Relaxed structures: CdHg2ZnS4

Films of CdHg2ZnS4 with (010) faces were cut to different thicknesses. Each has the bulk's composition, and bare surfaces. Indices refer to the conventional cell of the ordered crystal (Cm). The in-plane lattice was held at the bulk's, and all atoms relaxed.

The (010) surface of CdHg2ZnS4 (Cm), 4.1 Å film, relaxed in PBE (VASP):
16
Lattice="7.1614 0.0005 0 -2.3159 13.5192 0 0 0 15.0581" pbc="T T F"
S 3.486 12.584 6.14
S 3.268 2.491 6.382
S 1.099 5.64 6.419
S -1.209 9.219 6.422
Cd 3.74 0.122 7.074
Hg 3.771 10.275 7.135
Zn 1.373 3.507 7.212
Hg -0.937 6.862 7.286
Hg 0.22 0.103 7.772
Zn 0.215 10.266 7.846
Hg 4.929 3.515 7.923
Cd 2.582 6.881 7.984
S -0.051 2.46 8.636
S -0.059 12.4 8.639
S 2.11 9.25 8.676
S 4.644 5.824 8.918

The (010) surface of CdHg2ZnS4 (Cm), 6.2 Å film, relaxed in PBE (VASP):
24
Lattice="7.1614 0.0005 0 -2.3159 13.5192 0 0 0 17.1162" pbc="T T F"
S 3.555 12.715 6.278
S 3.348 2.531 6.353
S 1.32 5.661 6.351
S -1.043 9.375 6.493
Cd 3.613 0.108 6.836
Hg -0.739 6.932 6.814
Hg 3.83 10.303 6.882
Zn 1.361 3.468 6.986
S -0.065 2.542 8.558
Hg 4.496 3.317 8.558
S 4.788 5.88 8.558
Cd 2.351 6.592 8.558
S 2.184 9.2 8.558
Zn -0.068 10.039 8.558
S -0.118 12.433 8.558
Hg 4.56 13.425 8.558
Zn 1.361 3.468 10.13
Hg 3.83 10.303 10.234
Cd 3.613 0.108 10.281
Hg -0.739 6.932 10.302
S -1.043 9.375 10.624
S 3.348 2.531 10.763
S 1.32 5.661 10.765
S 3.555 12.715 10.838

The (010) surface of CdHg2ZnS4 (Cm), 8.2 Å film, relaxed in PBE (VASP):
32
Lattice="7.1614 0.0005 0 -2.3159 13.5192 0 0 0 19.1744" pbc="T T F"
S 3.587 12.646 6.213
S 3.325 2.494 6.313
S 1.237 5.648 6.282
S -1.098 9.404 6.518
Hg -0.77 6.975 6.926
Cd 3.746 0.114 6.979
Zn 1.406 3.51 7.079
Hg 3.764 10.28 7.096
Hg 4.728 3.431 8.18
Hg 4.835 13.499 8.238
Cd 2.344 6.673 8.336
Zn -0.03 10.078 8.476
S 0.01 2.564 8.637
S 4.764 5.933 8.636
S 2.172 9.215 8.691
S 0.006 12.453 8.668
S 3.329 2.456 10.484
S 1.164 5.693 10.506
S -1.148 9.323 10.537
S 3.606 12.692 10.539
Zn 1.128 3.318 10.698
Cd 1.187 13.433 10.839
Hg 5.993 6.74 10.937
Hg 3.57 10.191 10.994
Hg 4.922 3.52 12.079
Zn 0.249 10.269 12.096
Hg 0.388 0.215 12.248
Cd 2.588 6.874 12.196
S 0.06 2.645 12.657
S 2.167 9.253 12.861
S 0.079 12.408 12.892
S 4.745 5.887 12.962

The (010) surface of CdHg2ZnS4 (Cm), 10.3 Å film, relaxed in PBE (VASP):
40
Lattice="7.1614 0.0005 0 -2.3159 13.5192 0 0 0 21.2325" pbc="T T F"
S 3.613 12.709 6.224
S 1.33 5.645 6.319
S 3.361 2.543 6.354
S -1.051 9.443 6.547
Hg -0.639 7.031 6.804
Cd 3.727 0.142 6.898
Hg 3.795 10.332 6.997
Zn 1.411 3.493 7.095
Hg 4.641 3.372 8.411
Hg 4.732 13.502 8.384
S 4.818 5.933 8.475
Cd 2.374 6.621 8.461
S 2.183 9.207 8.578
Zn -0.047 10.087 8.576
S -0.032 12.463 8.559
S 0.009 2.576 8.66
S 3.401 2.518 10.616
Zn 1.17 3.32 10.616
S 1.253 5.698 10.616
Hg 6.011 6.696 10.616
S -1.076 9.343 10.616
Hg 3.59 10.11 10.616
S 3.57 12.698 10.616
Cd 1.116 13.472 10.616
S 0.009 2.576 12.572
S 2.183 9.207 12.654
Zn -0.047 10.087 12.656
S -0.032 12.463 12.673
Hg 4.641 3.372 12.821
S 4.818 5.933 12.757
Cd 2.374 6.621 12.772
Hg 4.732 13.502 12.849
Zn 1.411 3.493 14.137
Hg 3.795 10.332 14.235
Cd 3.727 0.142 14.335
Hg -0.639 7.031 14.429
S -1.051 9.443 14.685
S 3.361 2.543 14.878
S 1.33 5.645 14.914
S 3.613 12.709 15.008
